Relaxed structures from a DFT study of Cr on B's site in BN (P63/mmc)

They can include metastable forms and reference structures, such as a clean host or a free molecule. Learned potentials proposed many of the starting structures, and made any amorphous part.

A periodic cell (B47CrN48, charge -2, net moment 5 μB), relaxed in HSE06:
96
Lattice="3.7508 -6.4965 6.5286 -7.5016 0 6.5286 -5.001 -8.662 0" pbc="T T T"
N -2.524 -1.454 1.526
N 0.002 -1.45 1.522
B -1.275 -0.704 1.462
B -3.718 -9.385 1.594
B -1.27 -5.057 1.638
N -3.753 -3.579 1.566
N -1.255 -3.611 1.593
B -2.509 -2.881 1.563
B -0.009 -2.874 1.574
N -3.645 -8.01 1.734
B -2.495 -7.246 1.671
N -2.504 -5.773 1.692
B -3.78 -5.033 1.685
N -5.018 -5.64 1.806
Cr -5.201 -7.352 2.8
B -6.261 -7.945 4.801
B -3.747 -12.273 4.908
N -4.998 -11.556 4.918
N -2.498 -11.55 4.906
B -7.496 -10.107 4.931
B -5.006 -10.112 4.945
B -2.503 -10.108 4.921
N -8.751 -9.381 4.911
N -3.749 -9.392 4.95
N -1.249 -9.382 4.896
B -8.753 -7.931 4.94
B -3.742 -7.944 4.907
B -1.245 -7.938 4.899
N -2.49 -7.216 4.93
N 0.005 -7.217 4.88
B -7.51 -5.774 4.95
B -4.999 -5.764 4.918
B -2.496 -5.773 4.92
B 0.007 -5.773 4.889
N -1.245 -5.054 4.901
N 1.254 -5.052 4.883
N -3.743 -5.046 4.941
B -6.252 -3.609 4.915
B -3.747 -3.607 4.917
B -1.248 -3.611 4.91
N -5 -2.886 4.903
N -2.498 -2.891 4.92
B -4.996 -1.44 4.902
N -6.253 -9.404 4.957
N -7.519 -7.208 4.958
N -4.988 -7.21 4.953
N -6.257 -5.046 4.954
N -2.59 -14.478 7.845
B -3.757 -13.736 8.01
N -6.256 -12.271 8.138
N -3.76 -12.262 8.088
B -7.497 -11.554 8.146
B -4.99 -11.555 8.122
N -9.972 -10.142 8.088
N -7.49 -10.114 8.146
N -5.006 -10.102 8.142
N -2.522 -10.059 8.081
B -8.74 -9.392 8.12
B -6.246 -9.384 8.145
B -3.762 -9.367 8.113
B -1.258 -9.37 8.097
N -8.715 -7.951 8.123
N -3.761 -7.925 8.138
N -1.266 -7.927 8.109
B -7.493 -7.219 8.139
B -2.509 -7.211 8.133
B -0.011 -7.213 8.078
N -0.039 -5.773 8.077
B -1.264 -5.052 8.129
N -6.255 -3.611 8.138
N -3.745 -3.62 8.148
B -4.995 -2.902 8.121
B -2.491 -11.515 8.157
N -6.244 -7.94 8.153
B -5.006 -7.212 8.151
N -7.503 -5.774 8.159
N -5.012 -5.772 8.157
N -2.517 -5.771 8.152
B -3.761 -5.056 8.156
B -6.263 -5.047 8.153
B -7.504 -14.432 11.449
N -8.75 -13.712 11.417
B -8.751 -12.273 11.443
N -7.503 -11.544 11.433
B -7.502 -10.103 11.425
B -5 -10.103 11.431
N -6.25 -9.381 11.41
N -3.75 -9.38 11.421
B -6.246 -7.937 11.409
B -3.747 -7.935 11.423
N -4.997 -7.218 11.404
N -2.497 -7.216 11.423
B -4.995 -5.772 11.449
N -6.256 -13.71 11.457
B -6.255 -12.269 11.455
N -5.007 -11.542 11.457

A periodic cell (B47CrN48, charge -1, net moment 4 μB), relaxed in DD-RSH-CAM:
96
Lattice="3.7508 -6.4965 6.5286 -7.5016 0 6.5286 -5.001 -8.662 0" pbc="T T T"
B -1.283 -0.727 1.517
B -1.26 -5.057 1.636
B -3.763 -5.022 1.568
N -3.745 -3.576 1.564
N -1.247 -3.61 1.609
B -2.504 -2.886 1.59
B 0.001 -2.876 1.621
N -2.525 -1.465 1.566
N 0.004 -1.444 1.631
B -3.717 -9.391 1.731
N -2.498 -5.776 1.672
B -2.481 -7.243 1.754
N -3.623 -8.019 1.998
Cr -5.184 -7.166 2.673
B -3.748 -12.273 4.903
N -5 -11.551 4.911
N -2.499 -11.55 4.901
B -7.504 -10.108 4.919
B -4.998 -10.113 4.947
B -2.497 -10.111 4.926
N -8.752 -9.383 4.901
N -1.249 -9.384 4.904
B -6.259 -7.956 4.934
B -8.757 -7.941 4.901
B -1.243 -7.942 4.917
N -7.5 -7.217 4.905
N -4.994 -7.219 4.928
N 0.003 -7.218 4.89
B -7.505 -5.771 4.909
B -4.991 -5.759 4.936
B -2.494 -5.772 4.933
B 0.005 -5.774 4.895
N -6.249 -5.052 4.913
N -1.247 -5.052 4.904
N 1.252 -5.052 4.885
N -3.743 -5.047 4.944
B -6.252 -3.604 4.896
B -3.748 -3.604 4.911
B -1.249 -3.61 4.905
N -5 -2.887 4.897
N -2.499 -2.886 4.909
B -5.004 -1.442 4.898
N -6.251 -9.393 4.961
N -3.749 -9.387 4.966
B -3.728 -7.951 4.954
N -2.493 -7.216 4.96
N -2.615 -14.508 7.896
B -3.78 -13.748 7.961
N -3.751 -12.273 8.039
N -1.248 -12.134 8.014
B -2.484 -11.508 8.001
N -2.521 -10.06 8.045
N -0.048 -5.781 8.041
N -6.25 -12.274 8.122
B -7.493 -11.555 8.139
B -4.988 -11.557 8.101
N -9.973 -10.135 8.13
N -7.488 -10.114 8.141
N -4.999 -10.106 8.124
B -8.737 -9.392 8.145
B -6.243 -9.388 8.137
B -3.758 -9.365 8.101
B -1.254 -9.371 8.082
N -8.715 -7.949 8.143
N -6.24 -7.942 8.137
N -3.761 -7.925 8.135
N -1.266 -7.931 8.113
B -7.488 -7.22 8.142
B -5.003 -7.21 8.149
B -2.508 -7.213 8.13
B -0.013 -7.222 8.081
N -2.517 -5.774 8.142
B -1.269 -5.055 8.105
N -3.742 -3.618 8.14
B -4.99 -2.898 8.136
N -7.498 -5.775 8.16
N -5.007 -5.771 8.15
B -3.757 -5.054 8.151
B -6.257 -5.048 8.159
N -6.248 -3.612 8.155
B -7.506 -14.434 11.428
N -8.751 -13.715 11.409
N -6.25 -13.715 11.424
B -8.75 -12.276 11.443
B -6.254 -12.272 11.424
N -7.5 -11.549 11.415
N -5 -11.55 11.422
B -7.5 -10.107 11.42
B -5.001 -10.105 11.415
N -6.249 -9.384 11.405
N -3.75 -9.384 11.413
B -6.248 -7.939 11.413
B -3.75 -7.937 11.419
N -4.999 -7.22 11.408
N -2.5 -7.217 11.421
B -4.997 -5.774 11.44
